Relaxed structures: C10H12N2O4

In C10H12N2O4, every N atom was replaced by P, As or Sb. Each began in the structure of C10H12N2O4, and the atoms and the lattice relaxed within its symmetry.

C10H12N2O4 (P-1), relaxed in HSE06+D3 (VASP):
{"group": "P-1", "cell": {"a": 4.898, "b": 6.295, "c": 8.137, "alpha": 81.18, "beta": 79.71, "gamma": 88.2}, "sites": [["C", "2i", 0.2656, 0.1045, 0.5702], ["C", "2i", 0.3379, 0.4155, 0.3378], ["C", "2i", 0.3385, 0.9049, 0.6484], ["C", "2i", 0.4265, 0.202, 0.421], ["C", "2i", 0.4771, 0.3041, 0.8763], ["H", "2i", 0.0605, 0.2691, 0.9425], ["H", "2i", 0.0811, 0.1838, 0.6271], ["H", "2i", 0.1718, 0.3971, 0.2677], ["H", "2i", 0.2123, 0.8318, 0.765], ["H", "2i", 0.2598, 0.0703, 0.0376], ["H", "2i", 0.262, 0.52, 0.4319], ["N", "2i", 0.2459, 0.222, 0.975], ["O", "2i", 0.2883, 0.773, 0.1228], ["O", "2i", 0.4288, 0.4853, 0.776]]}

C10H12P2O4 (P-1), relaxed in HSE06+D3 (VASP):
{"group": "P-1", "cell": {"a": 5.577, "b": 6.328, "c": 8.985, "alpha": 86.82, "beta": 72.93, "gamma": 88.36}, "sites": [["C", "2i", 0.2593, 0.0799, 0.5595], ["C", "2i", 0.3303, 0.8915, 0.6218], ["C", "2i", 0.3411, 0.3922, 0.3732], ["C", "2i", 0.4283, 0.1903, 0.4369], ["C", "2i", 0.4967, 0.664, 0.1814], ["H", "2i", 0.0506, 0.274, 0.8996], ["H", "2i", 0.0704, 0.1411, 0.6079], ["H", "2i", 0.1909, 0.3633, 0.3217], ["H", "2i", 0.1962, 0.8078, 0.7173], ["H", "2i", 0.2697, 0.5045, 0.4647], ["H", "2i", 0.2764, 0.0341, 0.9625], ["O", "2i", 0.2922, 0.749, 0.2106], ["O", "2i", 0.4529, 0.5135, 0.7453], ["P", "2i", 0.2304, 0.2522, 0.9821]]}

C10H12As2O4 (P-1), relaxed in HSE06+D3 (VASP):
{"group": "P-1", "cell": {"a": 5.745, "b": 6.719, "c": 8.584, "alpha": 82.59, "beta": 73.09, "gamma": 86.5}, "sites": [["As", "2i", 0.2556, 0.7679, 0.0142], ["C", "2i", 0.0395, 0.857, 0.621], ["C", "2i", 0.1349, 0.1759, 0.4557], ["C", "2i", 0.1728, 0.0307, 0.5774], ["C", "2i", 0.2823, 0.3618, 0.4124], ["C", "2i", 0.3529, 0.6431, 0.209], ["H", "2i", 0.0142, 0.2589, 0.9046], ["H", "2i", 0.0709, 0.7457, 0.7162], ["H", "2i", 0.2481, 0.4475, 0.517], ["H", "2i", 0.252, 0.9774, 0.0616], ["H", "2i", 0.3069, 0.0547, 0.6391], ["H", "2i", 0.4769, 0.3254, 0.3737], ["O", "2i", 0.2177, 0.4845, 0.2804], ["O", "2i", 0.4765, 0.3059, 0.7514]]}
